Relaxed structures: TaPd

In TaPd, one Pd atom in 16 was replaced by Er or Lu. All runs used one cell of 32 atoms, in which the atoms and the lattice relaxed.

TaPd (P4/nmm), relaxed in HSE03:
{"group": "P4/nmm", "origin": 2, "cell": {"a": 3.285, "c": 6.072}, "sites": [["Pd", "2c", 0.25, 0.25, 0.6306], ["Ta", "2c", 0.25, 0.25, 0.1453]]}

Lu substituting for Pd in TaPd (P4/nmm), 1 in 16, relaxed in r2SCAN:
{"group": "I4mm", "cell": {"a": 9.33, "c": 12.264}, "sites": [["Lu", "2a", 0, 0, 0.1814], ["Pd", "2a", 0, 0, 0.6867], ["Pd", "4b", 0, 0.5, 0.1894], ["Pd", "8c", 0.2484, 0.2484, 0.1916], ["Pd", "8d", 0, 0.2509, 0.5596], ["Pd", "8d", 0, 0.2528, 0.0584], ["Ta", "2a", 0, 0, 0.442], ["Ta", "2a", 0, 0, 0.9329], ["Ta", "4b", 0, 0.5, 0.4448], ["Ta", "8c", 0.2473, 0.2473, 0.949], ["Ta", "8d", 0, 0.2491, 0.8002], ["Ta", "8d", 0, 0.2612, 0.3133]]}

Lu substituting for Pd in TaPd (P4/nmm), 1 in 16, relaxed in PBEsol:
{"group": "I4mm", "cell": {"a": 9.305, "c": 12.102}, "sites": [["Lu", "2a", 0, 0, 0.1808], ["Pd", "2a", 0, 0, 0.6866], ["Pd", "4b", 0, 0.5, 0.1893], ["Pd", "8c", 0.2481, 0.2481, 0.1913], ["Pd", "8d", 0, 0.2509, 0.5604], ["Pd", "8d", 0, 0.2539, 0.0586], ["Ta", "2a", 0, 0, 0.4426], ["Ta", "2a", 0, 0, 0.9331], ["Ta", "4b", 0, 0.5, 0.4447], ["Ta", "8c", 0.2476, 0.2476, 0.9489], ["Ta", "8d", 0, 0.2493, 0.8004], ["Ta", "8d", 0, 0.2594, 0.3127]]}

Lu substituting for Pd in TaPd (P4/nmm), 1 in 16, relaxed in HSE06:
{"group": "I4mm", "cell": {"a": 9.311, "c": 12.312}, "sites": [["Lu", "2a", 0, 0, 0.1822], ["Pd", "2a", 0, 0, 0.6868], ["Pd", "4b", 0, 0.5, 0.1892], ["Pd", "8c", 0.2492, 0.2492, 0.1914], ["Pd", "8d", 0, 0.2509, 0.5592], ["Pd", "8d", 0, 0.2522, 0.0587], ["Ta", "2a", 0, 0, 0.4414], ["Ta", "2a", 0, 0, 0.9324], ["Ta", "4b", 0, 0.5, 0.4457], ["Ta", "8c", 0.2473, 0.2473, 0.9493], ["Ta", "8d", 0, 0.2491, 0.7992], ["Ta", "8d", 0, 0.263, 0.3141]]}

Lu substituting for Pd in TaPd (P4/nmm), 1 in 16, relaxed in HSE03:
{"group": "I4mm", "cell": {"a": 9.319, "c": 12.312}, "sites": [["Lu", "2a", 0, 0, 0.1819], ["Pd", "2a", 0, 0, 0.6869], ["Pd", "4b", 0, 0.5, 0.1893], ["Pd", "8c", 0.249, 0.249, 0.1915], ["Pd", "8d", 0, 0.2509, 0.5593], ["Pd", "8d", 0, 0.2524, 0.0584], ["Ta", "2a", 0, 0, 0.4418], ["Ta", "2a", 0, 0, 0.9323], ["Ta", "4b", 0, 0.5, 0.4455], ["Ta", "8c", 0.2473, 0.2473, 0.9491], ["Ta", "8d", 0, 0.2491, 0.7994], ["Ta", "8d", 0, 0.2627, 0.314]]}
